Relaxed structures: BiSCl

In BiSCl, one Bi atom in 8 was replaced by Mg, Ge or Pb. All runs used one cell of 24 atoms, in which the atoms and the lattice relaxed.

Mg substituting for Bi in BiSCl (Pnma), 1 in 8, relaxed in PBE+D3(BJ) (VASP):
24
Lattice="0 -7.9746 0 8.3599 -3.9873 -0.2709 -0.3199 3.9873 8.9603" pbc="T T T"
S 6.814 -10.965 0.046
S 6.859 -6.978 0.117
Cl 4.344 -9.046 1.301
Cl 4.344 -4.909 1.301
Bi 0.959 -2.99 1.378
Mg 0.698 -6.978 1.606
Cl 8.04 -9.119 2.738
Cl 8.04 -4.837 2.738
Bi 5.208 -6.978 2.992
Bi 5.38 -2.99 3.036
S 2.637 -6.978 3.547
S 2.778 -2.99 3.66
S 5.288 -5.027 4.922
S 5.288 -0.954 4.922
Bi 2.709 -5.004 5.543
Bi 2.709 -0.977 5.543
Cl 0.099 -2.99 5.91
Cl 0.159 0.997 5.981
Cl 3.719 -2.99 7.223
Cl 3.62 0.997 7.265
Bi 7.213 -5.025 7.4
Bi 7.213 -0.955 7.4
S 1.181 -1.154 8.853
S 1.181 3.148 8.853

Ge substituting for Bi in BiSCl (Pnma), 1 in 8, spin-polarized, relaxed in PBE+D3(BJ) (VASP):
24
Lattice="0 -7.9286 0 7.794 -3.9643 -0.0431 -0.0535 3.9643 9.7311" pbc="T T T"
S 6.413 -6.938 0.446
S 6.392 -10.902 0.474
Ge 0.875 -6.938 0.874
Bi 1.061 -2.973 1.513
Cl 3.832 -8.987 1.822
Cl 3.832 -4.888 1.822
Cl 7.63 -8.829 3.034
Cl 7.63 -5.046 3.034
Bi 5.005 -6.938 3.498
Bi 5.06 -2.973 3.513
S 2.466 -6.938 4.302
S 2.541 -2.973 4.324
S 5.269 -4.981 5.373
S 5.269 -0.965 5.373
Bi 2.765 -4.974 6.132
Bi 2.765 -0.972 6.132
Cl 0.091 -2.973 6.663
Cl 0.129 0.991 6.76
Cl 4.034 -2.973 7.893
Cl 3.925 0.991 7.965
Bi 6.618 -4.942 8.349
Bi 6.618 -1.004 8.349
S 1.334 -1.097 9.306
S 1.334 3.079 9.306

Pb substituting for Bi in BiSCl (Pnma), 1 in 8, relaxed in PBE+D3(BJ) (VASP):
24
Lattice="0 -8.0227 0 7.9168 -4.0113 -0.0261 -0.0306 4.0113 9.4807" pbc="T T T"
S 6.508 -11.031 0.463
S 6.505 -7.02 0.469
Bi 1.092 -3.009 1.317
Pb 1.19 -7.02 1.399
Cl 3.907 -9.049 1.712
Cl 3.907 -4.991 1.712
Cl 7.737 -8.968 3.029
Cl 7.737 -5.072 3.029
Bi 5.102 -7.02 3.416
Bi 5.11 -3.008 3.416
S 2.55 -7.02 4.173
S 2.58 -3.008 4.199
S 5.299 -5.026 5.258
S 5.299 -0.991 5.258
Bi 2.78 -5.015 6.035
Bi 2.78 -1.002 6.035
Cl 0.105 -3.009 6.444
Cl 0.078 1.003 6.4
Cl 3.968 -3.009 7.728
Cl 3.996 1.003 7.71
Bi 6.811 -5.036 8.164
Bi 6.811 -0.981 8.164
S 1.391 -0.958 8.963
S 1.391 2.964 8.963
